Relaxed structures: ZrMo2O8

A uniaxial stress strained ZrMo2O8 along [001]. Positive strain is tensile. The atoms and the rest of the lattice relaxed, so that the only stress is the imposed one.

ZrMo2O8 (C2/c), -0.75% uniaxial strain along [001], relaxed in r2SCAN:
{"group": "C2/c", "cell": {"a": 11.478, "b": 7.923, "c": 7.424, "beta": 121.96}, "sites": [["Mo", "8f", 0.2174, 0.2778, 0.2575], ["O", "8f", 0.0935, 0.1129, 0.0804], ["O", "8f", 0.1334, 0.4618, 0.1641], ["O", "8f", 0.1459, 0.2049, 0.7878], ["O", "8f", 0.154, 0.1648, 0.4392], ["Zr", "4e", 0, 0.0193, 0.75]]}

ZrMo2O8 (C2/c), -0.75% uniaxial strain along [001], relaxed in PBEsol:
{"group": "C2/c", "cell": {"a": 11.471, "b": 7.865, "c": 7.386, "beta": 121.76}, "sites": [["Mo", "8f", 0.2184, 0.2771, 0.2576], ["O", "8f", 0.0924, 0.1131, 0.0799], ["O", "8f", 0.136, 0.464, 0.1639], ["O", "8f", 0.1446, 0.2059, 0.7879], ["O", "8f", 0.1541, 0.1649, 0.4396], ["Zr", "4e", 0, 0.0189, 0.75]]}

ZrMo2O8 (C2/c), -0.75% uniaxial strain along [001], relaxed in r2SCAN+rVV10:
{"group": "C2/c", "cell": {"a": 11.489, "b": 7.837, "c": 7.388, "beta": 121.91}, "sites": [["Mo", "8f", 0.2188, 0.2777, 0.257], ["O", "8f", 0.0932, 0.1125, 0.0806], ["O", "8f", 0.1365, 0.4648, 0.1613], ["O", "8f", 0.1448, 0.208, 0.789], ["O", "8f", 0.1531, 0.1668, 0.4392], ["Zr", "4e", 0, 0.0193, 0.75]]}

ZrMo2O8 (C2/c), -1.5% uniaxial strain along [001], relaxed in r2SCAN:
{"group": "C2/c", "cell": {"a": 11.475, "b": 7.928, "c": 7.368, "beta": 121.63}, "sites": [["Mo", "8f", 0.2177, 0.2775, 0.2565], ["O", "8f", 0.0932, 0.1124, 0.0803], ["O", "8f", 0.1345, 0.4616, 0.1627], ["O", "8f", 0.1452, 0.2062, 0.7884], ["O", "8f", 0.1544, 0.1649, 0.44], ["Zr", "4e", 0, 0.0188, 0.75]]}

ZrMo2O8 (C2/c), -1.5% uniaxial strain along [001], relaxed in PBEsol:
{"group": "C2/c", "cell": {"a": 11.471, "b": 7.867, "c": 7.33, "beta": 121.43}, "sites": [["Mo", "8f", 0.2187, 0.2767, 0.2567], ["O", "8f", 0.092, 0.1127, 0.0797], ["O", "8f", 0.1372, 0.464, 0.1627], ["O", "8f", 0.1439, 0.2071, 0.7885], ["O", "8f", 0.1546, 0.165, 0.4403], ["Zr", "4e", 0, 0.0185, 0.75]]}

ZrMo2O8 (C2/c), -1.5% uniaxial strain along [001], relaxed in r2SCAN+rVV10:
{"group": "C2/c", "cell": {"a": 11.486, "b": 7.841, "c": 7.332, "beta": 121.59}, "sites": [["Mo", "8f", 0.2191, 0.2773, 0.2561], ["O", "8f", 0.0929, 0.112, 0.0805], ["O", "8f", 0.1376, 0.4646, 0.1599], ["O", "8f", 0.1441, 0.2093, 0.7896], ["O", "8f", 0.1535, 0.1669, 0.44], ["Zr", "4e", 0, 0.0189, 0.75]]}

ZrMo2O8 (C2/c), -2.25% uniaxial strain along [001], relaxed in r2SCAN:
{"group": "C2/c", "cell": {"a": 11.472, "b": 7.935, "c": 7.312, "beta": 121.32}, "sites": [["Mo", "8f", 0.2179, 0.277, 0.2555], ["O", "8f", 0.0929, 0.1119, 0.0803], ["O", "8f", 0.1355, 0.4613, 0.1612], ["O", "8f", 0.1446, 0.2075, 0.789], ["O", "8f", 0.1548, 0.165, 0.4407], ["Zr", "4e", 0, 0.0184, 0.75]]}

ZrMo2O8 (C2/c), -2.25% uniaxial strain along [001], relaxed in PBEsol:
{"group": "C2/c", "cell": {"a": 11.473, "b": 7.87, "c": 7.274, "beta": 121.1}, "sites": [["Mo", "8f", 0.2189, 0.2764, 0.2556], ["O", "8f", 0.0915, 0.1125, 0.0796], ["O", "8f", 0.1383, 0.464, 0.1615], ["O", "8f", 0.1434, 0.2083, 0.7892], ["O", "8f", 0.155, 0.165, 0.4411], ["Zr", "4e", 0, 0.0181, 0.75]]}

ZrMo2O8 (C2/c), -2.25% uniaxial strain along [001], relaxed in r2SCAN+rVV10:
{"group": "C2/c", "cell": {"a": 11.486, "b": 7.845, "c": 7.277, "beta": 121.27}, "sites": [["Mo", "8f", 0.2194, 0.2769, 0.255], ["O", "8f", 0.0926, 0.1115, 0.0805], ["O", "8f", 0.1387, 0.4643, 0.1587], ["O", "8f", 0.1434, 0.2107, 0.7901], ["O", "8f", 0.1539, 0.167, 0.4407], ["Zr", "4e", 0, 0.0185, 0.75]]}

ZrMo2O8 (C2/c), -2.25% uniaxial strain along [001], other dimensions held, relaxed in r2SCAN:
{"group": "C2/c", "cell": {"a": 11.409, "b": 7.918, "c": 7.312, "beta": 121.69}, "sites": [["Mo", "8f", 0.2183, 0.2771, 0.2555], ["O", "8f", 0.0937, 0.1105, 0.0811], ["O", "8f", 0.1348, 0.4613, 0.1584], ["O", "8f", 0.1436, 0.2097, 0.789], ["O", "8f", 0.1537, 0.1661, 0.4401], ["Zr", "4e", 0, 0.0191, 0.75]]}

ZrMo2O8 (C2/c), -2.25% uniaxial strain along [001], other dimensions held, relaxed in PBEsol:
{"group": "C2/c", "cell": {"a": 11.401, "b": 7.863, "c": 7.274, "beta": 121.5}, "sites": [["Mo", "8f", 0.2192, 0.2765, 0.2556], ["O", "8f", 0.0923, 0.111, 0.0803], ["O", "8f", 0.1372, 0.4636, 0.1585], ["O", "8f", 0.1425, 0.2106, 0.7893], ["O", "8f", 0.154, 0.1658, 0.4405], ["Zr", "4e", 0, 0.0188, 0.75]]}

ZrMo2O8 (C2/c), -2.25% uniaxial strain along [001], other dimensions held, relaxed in r2SCAN+rVV10:
{"group": "C2/c", "cell": {"a": 11.421, "b": 7.832, "c": 7.277, "beta": 121.65}, "sites": [["Mo", "8f", 0.2198, 0.2769, 0.2551], ["O", "8f", 0.0936, 0.1099, 0.0814], ["O", "8f", 0.1379, 0.4641, 0.1557], ["O", "8f", 0.1424, 0.2129, 0.7901], ["O", "8f", 0.1526, 0.1684, 0.44], ["Zr", "4e", 0, 0.0191, 0.75]]}
